Cubic Zr2CO from first principles

This crystal was modelled from Zr2CO (R-3m; itself made from HfN by substitution) by rearranging the C and O atoms into a pattern of space group Fd-3m.

Method
We optimised the atoms and lattice with plane-wave PBE in Quantum ESPRESSO, keeping the symmetry. For comparison we relaxed it with the machine-learned potential SevenNet-0.

Computing times, on virtual CPUs of a shared server
Method | k-points | One run
PBE (Quantum ESPRESSO) | 7×7×7 | 2 min on 8 CPUs
r2SCAN (VASP) | 7×7×7 | not given
SevenNet-0 | n/a | under 1 s on 1 CPU
One run is the wall time to compute the 16-atom cell from scratch, at fixed geometry with those k-points, plus any analysis of its bands, orbitals and charges, which differs between methods.

The density of states is a broadened average over interpolated bands, and can be 20% or more from the value at the Fermi level itself. The formation energy's elemental references include diamond-cubic C.

Structure
The crystal is cubic (Fd-3m). Its primitive cell in extended XYZ format, in Å:
16
Lattice="3.3178 5.7102 0.0261 -3.2861 5.7285 -0.0256 -3.3495 -1.8974 5.3662" pbc="T T T"
C -1.659 4.771 2.683
C -0.016 1.906 2.696
C -3.318 1.916 2.67
C -1.643 2.864 -0.013
O -1.675 -0.949 2.683
O 0 0 0
O 1.659 2.855 0.013
O 0.016 5.719 0
Zr -3.228 5.78 3.983
Zr -1.674 2.864 3.922
Zr -1.659 8.48 3.995
Zr -0.105 5.771 4.007
Zr -3.213 3.77 1.36
Zr -1.659 1.061 1.372
Zr -1.644 6.677 1.445
Zr -0.09 3.761 1.384

Properties
Property | PBE | SevenNet-0
Formation energy (eV/atom) | −1.833 | −1.761
Volume per atom (Å³) | 12.73 | 12.70
Bulk modulus (GPa) | n/a | 193
Density of states within 0.4 eV of E_F (states/eV per atom) | 0.29 | n/a

It has no band gap in PBE, and the states at the Fermi level are mainly Zr d.

Stability
At 0 K, SevenNet-0 finds it unstable, with imaginary vibration at the zone centre (down to 85i cm⁻¹).